Monoclinic Ni5AgCu4In2 from first principles

This crystal was derived from Ni5AgCu4Sn2 (Cm; itself made from Ni3Sn by substitution) by replacing Sn by In.

Structure relaxed by r2SCAN in our DFT code. Relaxed separately: the hybrid HSE06 (our DFT code).

Computing times, on virtual CPUs of a shared AMD EPYC server
Method | k-points | One run
r2SCAN (our DFT code) | 7×7×6 | 2.9 min on 2 CPUs
r2SCAN (VASP) | 7×7×6 | not given
r2SCAN (our DFT code, second run) | 7×7×6 | 2.5 min on 1 CPU
HSE06 (our DFT code) | 7×7×6 | 3 min on 12 CPUs
One run is the wall time to compute the 12-atom cell from scratch, at fixed geometry with those k-points, plus any analysis of its bands, orbitals and charges, which differs between methods.

A machine-learned potential finds that this structure, once disturbed, distorts and gains at least 24 meV per atom. The properties listed below are for a state with no moment on Ni. HSE06 tends to make a metal's bands too wide and its moments too large, so a GGA is often nearer to measurement. The density of states is a broadened average over interpolated bands, and can be 20% or more from the value at the Fermi level itself.

The crystal is monoclinic, Cm (No. 8), with a = 13.963 Å, b = 4.263 Å, c = 5.669 Å, β = 113.8°. Its sites are Ni 2a (0.5017, 0, 0.756), 2a (0.5007, 0, 0.247), 2a (0.8315, 0, 0.081), 2a (0.8322, 0, 0.583), 2a (0.1673, 0, 0.414); Cu 2a (0.9994, 0, 0.498), 2a (0.3358, 0, 0.836), 2a (0.6653, 0, 0.166), 2a (0.1652, 0, 0.921); Ag 2a (0.9983, 0, 0.000); In 2a (0.3370, 0, 0.339), 2a (0.6656, 0, 0.661).

Method | Formation energy (eV/atom) | Volume per atom (Å³) | Density of states within 0.4 eV of E_F (states/eV per atom)
r2SCAN | 0.065 | 12.86 | 0.52
HSE06 | 0.047 | 13.10 | 0.34

It has no band gap in r2SCAN, and the states at the Fermi level are mainly Ni d. It has none in HSE06 either. The machine-learned potential MACE-MPA-0 has no result, as it relaxes the crystal to another structure.

In r2SCAN it is unstable against its elements.